Monoclinic Ga5AlP3As3 from first principles

The starting structure is that of GaAs (F-43m), with 1/6 of the Ga replaced by Al and 1/2 of the As replaced by P in one ordered arrangement.

The geometry is from PBEsol (our DFT code, 420 eV cutoff) under symmetry constraints. Single-point runs followed with the hybrid HSE06@PBE (GPAW). Values from the machine-learned potential PET-OMat-S follow a separate relaxation.

Computing times, on virtual CPUs of a shared Intel Xeon (Granite Rapids) server
Method | k-points | One run
PBEsol (our DFT code) | 6×3×6 | 2.4 min on 2 CPUs
r2SCAN (our DFT code) | 6×3×6 | 8.4 min on 1 CPU
HSE06@PBE (GPAW) | 3×2×3 | not given
PET-OMat-S | n/a | under 1 s on 1 CPU
One run is the wall time to compute the 12-atom cell from scratch, at fixed geometry with those k-points, plus any analysis of its bands, orbitals and charges, which differs between methods.

The formation energy's elemental references include orthorhombic P.

The crystal is monoclinic, Cm (No. 8), with a = 17.084 Å, b = 3.929 Å, c = 7.862 Å, β = 103.3°. Its sites are Al 2a (0.3349, 0, 0.162); P 2a (0.4170, 0, 0.957), 2a (0.7501, 0, 0.625), 2a (0.0832, 0, 0.292); Ga 2a (0.9987, 0, 0.004), 2a (0.6685, 0, 0.829), 2a (0.3317, 0, 0.671), 2a (0.0016, 0, 0.496), 2a (0.6647, 0, 0.338); As 2a (0.7497, 0, 0.126), 2a (0.0835, 0, 0.792), 2a (0.4164, 0, 0.459).

Property | Method and value
Band gap (eV) | PBEsol gives 1.04, HSE06@PBE gives 1.87
Formation energy (eV/atom) | PBEsol gives −0.371, PET-OMat-S gives −0.393
Volume per atom (Å³) | PBEsol gives 21.39, PET-OMat-S gives 22.27
Bulk modulus (GPa) | PET-OMat-S gives 67
Harmonic-mean electron mass (m_e) | PBEsol gives 0.103

In PBEsol the gap is direct; the valence edge is mainly As p and P p; the conduction edge is mainly Ga s and P s.

At 0 K, PET-OMat-S finds no imaginary vibration in a supercell of 24 atoms.